Crystal record: Eu4STe3 (C2/m)

Eu4STe3 was derived from Pb4STe3 (C2/m; itself made from PbTe by substitution) by replacing Pb by Sn, then replacing Sn by Eu.

PBEsol: plane-wave DFT, gave the structure
MACE-MPA-0: machine-learned potential, relaxed for itself
r2SCAN: meta-GGA DFT, relaxed for itself

Computing times, on virtual CPUs of a shared Intel Xeon server
Method | k-points | One run
PBEsol | 8×8×5 | 4.2 min on 8 CPUs
r2SCAN | 8×8×5 | 90 s on 12 CPUs
HSE06 | 8×8×5 | 4.8 min on 16 CPUs
MACE-MPA-0 | n/a | under 1 s on 1 CPU
One run is the wall time to compute the 8-atom cell from scratch, at fixed geometry with those k-points, plus any analysis of its bands, orbitals and charges, which differs between methods.

The formation energy's elemental references include the S8 molecule. PBEsol: Without U the 4f levels lie too near the Fermi level. r2SCAN: Without U the 4f levels lie too near the Fermi level. Bulk Eu4STe3 was computed with parallel spins. At its relaxed geometry under PBEsol, the lower of two antiparallel starts ends about 25 meV per magnetic atom higher, and no other order was tried.

data_Eu4STe3
_symmetry_space_group_name_H-M 'C2/m'
_symmetry_Int_Tables_number 12
_cell_length_a 14.606
_cell_length_b 4.386
_cell_length_c 7.647
_cell_angle_alpha 90
_cell_angle_beta 100.27
_cell_angle_gamma 90
loop_
_atom_site_label
_atom_site_fract_x
_atom_site_fract_y
_atom_site_fract_z
S1 0 0 0.5
Te1 0.2427 0 0.2494
Te2 0 0.5 0
Eu1 0.1218 0 0.8547
Eu2 0.3861 0 0.6104

Method | Formation energy (eV/atom) | Spin moment per atom (μB) | Volume per atom (Å³) | Bulk modulus (GPa)
PBEsol | −1.818 | 3.48 | 30.12 | n/a
MACE-MPA-0 | −1.791 | n/a | 32.28 | 41
r2SCAN | −2.082 | 3.50 | 32.61 | n/a

It has no band gap in PBEsol, and the states at the Fermi level are mainly Eu f.

At 0 K, MACE-MPA-0 finds no imaginary vibration in a supercell of 64 atoms.